Relaxed structures: TiO2

In TiO2, every Ti atom was replaced by Zr or Sn. Each began in the structure of TiO2, and the atoms and the lattice relaxed within its symmetry.

ZrO2 (C2/m), relaxed in LDA (SIESTA):
{"group": "C2/m", "cell": {"a": 13.156, "b": 3.948, "c": 6.994, "beta": 107.18}, "sites": [["O", "4i", 0.0589, 0, 0.8792], ["O", "4i", 0.1286, 0, 0.5037], ["O", "4i", 0.1449, 0.5, 0.21], ["O", "4i", 0.2402, 0.5, 0.8563], ["Zr", "4i", 0.1014, 0, 0.2106], ["Zr", "4i", 0.1924, 0, 0.7883]]}

SnO2 (C2/m), relaxed in r2SCAN (our DFT code):
{"group": "C2/m", "cell": {"a": 13.014, "b": 3.971, "c": 6.812, "beta": 107.06}, "sites": [["O", "4i", 0.0619, 0, 0.8876], ["O", "4i", 0.12, 0, 0.5027], ["O", "4i", 0.1455, 0.5, 0.2089], ["O", "4i", 0.2385, 0.5, 0.8572], ["Sn", "4i", 0.1016, 0, 0.211], ["Sn", "4i", 0.1943, 0, 0.7904]]}

SnO2 (C2/m), relaxed in PBEsol (our DFT code):
{"group": "C2/m", "cell": {"a": 13.081, "b": 3.986, "c": 6.807, "beta": 107.35}, "sites": [["O", "4i", 0.0616, 0, 0.8889], ["O", "4i", 0.1141, 0, 0.5026], ["O", "4i", 0.1479, 0.5, 0.214], ["O", "4i", 0.2386, 0.5, 0.8574], ["Sn", "4i", 0.1024, 0, 0.2121], ["Sn", "4i", 0.1934, 0, 0.7901]]}

SnO2 (C2/m), relaxed in LDA (SIESTA):
{"group": "C2/m", "cell": {"a": 13.199, "b": 3.972, "c": 6.794, "beta": 108.07}, "sites": [["O", "4i", 0.0611, 0, 0.8916], ["O", "4i", 0.1032, 0, 0.5019], ["O", "4i", 0.1534, 0.5, 0.2257], ["O", "4i", 0.2394, 0.5, 0.8598], ["Sn", "4i", 0.1037, 0, 0.2152], ["Sn", "4i", 0.1906, 0, 0.7887]]}

ZrO2 (C2/m), held on the lattice of TiO2, relaxed in LDA (SIESTA):
{"group": "C2/m", "cell": {"a": 12.094, "b": 3.704, "c": 6.488, "beta": 106.98}, "sites": [["O", "4i", 0.0605, 0, 0.8945], ["O", "4i", 0.0884, 0, 0.5043], ["O", "4i", 0.1587, 0.5, 0.296], ["O", "4i", 0.2372, 0.5, 0.8591], ["Zr", "4i", 0.1054, 0, 0.2251], ["Zr", "4i", 0.188, 0, 0.7757]]}
